Relaxed structures: Ta2WMo2S10

One point defect at a time was put into a sheet of Ta2WMo2S10: S vacancy (next to 3 Mo); W-on-Ta antisite (site 1 of 2). The perfect cell has 30 atoms. Its lattice was held, and the atoms relaxed.

A sheet of Ta2WMo2S10, relaxed in r2SCAN:
30
Lattice="14.2178 0.0002 0 -0.7476 6.4771 0 0 0 16.1637" pbc="T T F"
S 3.79 0.438 6.528
S 11.982 3.024 6.527
S 3.417 3.676 6.528
S 11.609 6.262 6.527
S 9.308 1.074 6.552
S 0.729 1.725 6.555
S 6.358 2.375 6.553
S 8.935 4.313 6.552
S 0.355 4.964 6.555
S 5.985 5.613 6.553
Mo 5.644 0.651 8.081
Ta 11.232 1.296 8.081
Ta 2.662 1.948 8.081
Mo 8.19 2.586 8.081
W 13.824 3.237 8.081
Mo 5.27 3.89 8.081
Ta 10.858 4.535 8.081
Ta 2.288 5.186 8.081
Mo 7.816 5.824 8.081
W 13.45 6.475 8.081
S 3.79 0.438 9.634
S 9.308 1.074 9.611
S 0.729 1.725 9.607
S 6.358 2.375 9.61
S 11.982 3.024 9.636
S 3.417 3.676 9.634
S 8.935 4.313 9.611
S 0.355 4.964 9.607
S 5.985 5.613 9.61
S 11.609 6.262 9.636

A sheet of Ta2WMo2S10, relaxed in PBEsol:
30
Lattice="14.0419 0.0001 0 -0.7384 6.3973 0 0 0 16.1637" pbc="T T F"
S 3.751 0.433 6.52
S 9.186 1.06 6.542
S 0.723 1.704 6.545
S 6.28 2.345 6.547
S 11.834 2.987 6.52
S 3.382 3.632 6.52
S 8.816 4.259 6.542
S 0.353 4.903 6.545
S 5.911 5.544 6.547
S 11.465 6.185 6.52
Mo 5.575 0.643 8.081
Ta 11.082 1.279 8.081
Ta 2.628 1.924 8.081
Mo 8.089 2.554 8.081
W 13.657 3.197 8.081
Mo 5.206 3.842 8.081
Ta 10.713 4.477 8.081
Ta 2.259 5.122 8.081
Mo 7.72 5.752 8.081
W 13.288 6.396 8.081
S 3.751 0.433 9.643
S 9.186 1.06 9.62
S 0.723 1.704 9.617
S 6.28 2.345 9.615
S 11.834 2.987 9.642
S 3.382 3.632 9.643
S 8.816 4.259 9.62
S 0.353 4.903 9.617
S 5.911 5.544 9.615
S 11.465 6.185 9.642

A sheet of Ta2WMo2S10, relaxed in r2SCAN+D3(BJ):
30
Lattice="14.1681 0.0002 0 -0.7449 6.4542 0 0 0 16.1637" pbc="T T F"
S 3.778 0.436 6.525
S 9.275 1.07 6.549
S 6.336 2.366 6.55
S 11.94 3.013 6.524
S 3.405 3.663 6.525
S 8.903 4.298 6.549
S 5.964 5.593 6.55
S 11.567 6.24 6.524
S 0.727 1.719 6.553
S 0.355 4.946 6.553
Mo 5.625 0.649 8.081
Ta 11.191 1.292 8.081
Ta 2.653 1.941 8.081
Mo 8.161 2.577 8.081
W 13.776 3.225 8.081
Mo 5.252 3.876 8.081
Ta 10.819 4.519 8.081
Ta 2.281 5.168 8.081
Mo 7.789 5.804 8.081
W 13.403 6.452 8.081
S 3.778 0.436 9.637
S 9.275 1.07 9.614
S 0.727 1.719 9.61
S 6.336 2.366 9.613
S 11.94 3.013 9.638
S 3.405 3.663 9.637
S 8.903 4.298 9.614
S 0.355 4.946 9.61
S 5.964 5.593 9.613
S 11.567 6.24 9.638

A neutral S vacancy (next to 3 Mo) in a sheet of Ta2WMo2S10, 30-atom cell, relaxed in r2SCAN:
29
Lattice="14.2178 0.0002 0 -0.7476 6.4771 0 0 0 16.1637" pbc="T T F"
S 3.797 0.424 6.533
S 9.3 1.112 6.53
S 6.338 2.372 6.497
S 3.442 3.695 6.505
S 8.93 4.275 6.532
S 5.956 5.617 6.484
S 11.607 6.257 6.535
S 0.728 1.711 6.595
S 11.98 3.022 6.587
S 0.368 4.979 6.601
Mo 5.673 0.675 8.027
Mo 5.309 3.88 8.025
Mo 7.8 5.824 8.03
W 14.179 0.005 8.123
Ta 11.213 1.248 8.109
Ta 2.711 1.99 8.087
Mo 8.105 2.58 8.055
W -0.36 3.227 8.126
Ta 10.833 4.571 8.109
Ta 2.303 5.155 8.119
S 3.87 0.476 9.611
S 9.207 1.102 9.584
S 0.757 1.712 9.634
S 11.961 3.02 9.642
S 3.529 3.653 9.64
S 8.832 4.266 9.585
S 0.381 4.979 9.648
S 6.002 5.624 9.553
S 11.585 6.255 9.694

A neutral S vacancy (next to 3 Mo) in a sheet of Ta2WMo2S10, 30-atom cell, relaxed in PBEsol:
29
Lattice="14.0419 0.0001 0 -0.7384 6.3973 0 0 0 16.1637" pbc="T T F"
S 3.764 0.421 6.527
S 9.181 1.092 6.517
S 6.261 2.344 6.489
S 3.403 3.653 6.508
S 8.816 4.226 6.519
S 5.873 5.545 6.487
S 11.468 6.181 6.537
S 0.725 1.694 6.585
S 11.836 2.984 6.575
S 0.369 4.913 6.592
Mo 5.604 0.673 8.035
Mo 8.019 2.549 8.044
Mo 5.24 3.825 8.031
Mo 7.696 5.75 8.027
W 14.019 0.005 8.123
Ta 11.062 1.243 8.108
Ta 2.672 1.953 8.089
W -0.358 3.189 8.127
Ta 10.693 4.503 8.108
Ta 2.269 5.104 8.126
S 3.833 0.475 9.625
S 9.084 1.082 9.587
S 0.752 1.696 9.646
S 3.486 3.608 9.644
S 8.715 4.215 9.587
S 5.92 5.55 9.557
S 11.816 2.982 9.651
S 0.374 4.914 9.659
S 11.445 6.18 9.689

A neutral S vacancy (next to 3 Mo) in a sheet of Ta2WMo2S10, 30-atom cell, relaxed in r2SCAN+D3(BJ):
29
Lattice="14.1681 0.0002 0 -0.7449 6.4542 0 0 0 16.1637" pbc="T T F"
S 3.785 0.423 6.531
S 9.268 1.108 6.526
S 6.316 2.364 6.488
S 3.429 3.682 6.505
S 8.899 4.26 6.528
S 5.935 5.597 6.482
S 11.567 6.235 6.534
S 0.727 1.706 6.593
S 11.939 3.012 6.585
S 0.368 4.96 6.6
Mo 5.655 0.677 8.027
Mo 5.292 3.862 8.024
Mo 7.773 5.803 8.028
W 14.132 0.005 8.125
Ta 11.173 1.244 8.11
Ta 2.7 1.981 8.088
Mo 8.074 2.57 8.051
W -0.359 3.216 8.128
Ta 10.794 4.554 8.11
Ta 2.295 5.138 8.121
S 3.86 0.476 9.615
S 9.171 1.098 9.585
S 0.756 1.707 9.639
S 11.918 3.009 9.645
S 3.52 3.639 9.643
S 8.799 4.249 9.586
S 5.98 5.603 9.554
S 0.38 4.961 9.652
S 11.544 6.233 9.696

A neutral W-on-Ta antisite (site 1 of 2) in a sheet of Ta2WMo2S10, 30-atom cell, relaxed in r2SCAN:
30
Lattice="14.2178 0.0002 0 -0.7476 6.4771 0 0 0 16.1637" pbc="T T F"
S 3.791 0.435 6.53
S 11.955 2.998 6.542
S 3.424 3.679 6.531
S 8.936 4.313 6.538
S 11.576 6.282 6.541
S 9.353 1.08 6.555
S 0.721 1.724 6.562
S 6.382 2.373 6.556
S 0.332 4.961 6.559
S 6.01 5.622 6.555
W 14.172 0.006 8.081
Mo 5.653 0.65 8.081
W 11.212 1.294 8.081
Ta 2.672 1.951 8.081
Mo 8.222 2.579 8.081
W 13.802 3.222 8.081
Mo 5.288 3.895 8.081
Ta 10.815 4.53 8.081
Ta 2.271 5.183 8.081
Mo 7.848 5.839 8.081
S 3.791 0.435 9.632
S 9.353 1.08 9.608
S 0.721 1.724 9.6
S 6.382 2.373 9.606
S 11.955 2.998 9.62
S 3.424 3.679 9.632
S 8.936 4.313 9.624
S 0.332 4.961 9.603
S 6.01 5.622 9.607
S 11.576 6.282 9.621

A neutral W-on-Ta antisite (site 1 of 2) in a sheet of Ta2WMo2S10, 30-atom cell, relaxed in PBEsol:
30
Lattice="14.0419 0.0001 0 -0.7384 6.3973 0 0 0 16.1637" pbc="T T F"
S 3.753 0.43 6.522
S 9.231 1.066 6.547
S 6.303 2.344 6.549
S 11.805 2.961 6.533
S 3.39 3.635 6.523
S 8.817 4.259 6.529
S 5.935 5.552 6.548
S 11.431 6.204 6.534
S 0.717 1.703 6.552
S 0.328 4.9 6.552
W 14 0.008 8.081
Mo 5.584 0.642 8.081
W 11.069 1.278 8.081
Ta 2.639 1.926 8.081
Mo 8.118 2.547 8.081
W 13.634 3.181 8.081
Mo 5.224 3.846 8.081
Ta 10.676 4.473 8.081
Ta 2.246 5.12 8.081
Mo 7.749 5.766 8.081
S 3.753 0.43 9.64
S 9.231 1.066 9.615
S 0.717 1.703 9.61
S 6.303 2.344 9.614
S 11.805 2.961 9.629
S 3.39 3.635 9.639
S 8.817 4.259 9.633
S 0.328 4.9 9.61
S 5.935 5.552 9.614
S 11.431 6.204 9.628

A neutral W-on-Ta antisite (site 1 of 2) in a sheet of Ta2WMo2S10, 30-atom cell, relaxed in r2SCAN+D3(BJ):
30
Lattice="14.1681 0.0002 0 -0.7449 6.4542 0 0 0 16.1637" pbc="T T F"
S 3.779 0.433 6.527
S 11.913 2.987 6.539
S 3.413 3.666 6.528
S 8.904 4.297 6.534
S 11.534 6.26 6.539
S 9.319 1.076 6.551
S 0.72 1.718 6.559
S 6.36 2.364 6.552
S 0.331 4.944 6.557
S 5.989 5.602 6.551
W 14.122 0.006 8.081
Mo 5.634 0.648 8.081
W 11.171 1.289 8.081
Ta 2.663 1.944 8.081
Mo 8.194 2.57 8.081
W 13.754 3.211 8.081
Mo 5.271 3.881 8.081
Ta 10.776 4.514 8.081
Ta 2.265 5.165 8.081
Mo 7.821 5.818 8.081
S 3.779 0.433 9.635
S 9.319 1.076 9.611
S 0.72 1.718 9.603
S 6.36 2.364 9.61
S 11.913 2.987 9.623
S 3.413 3.666 9.634
S 8.904 4.297 9.628
S 0.331 4.944 9.605
S 5.989 5.602 9.611
S 11.534 6.26 9.624
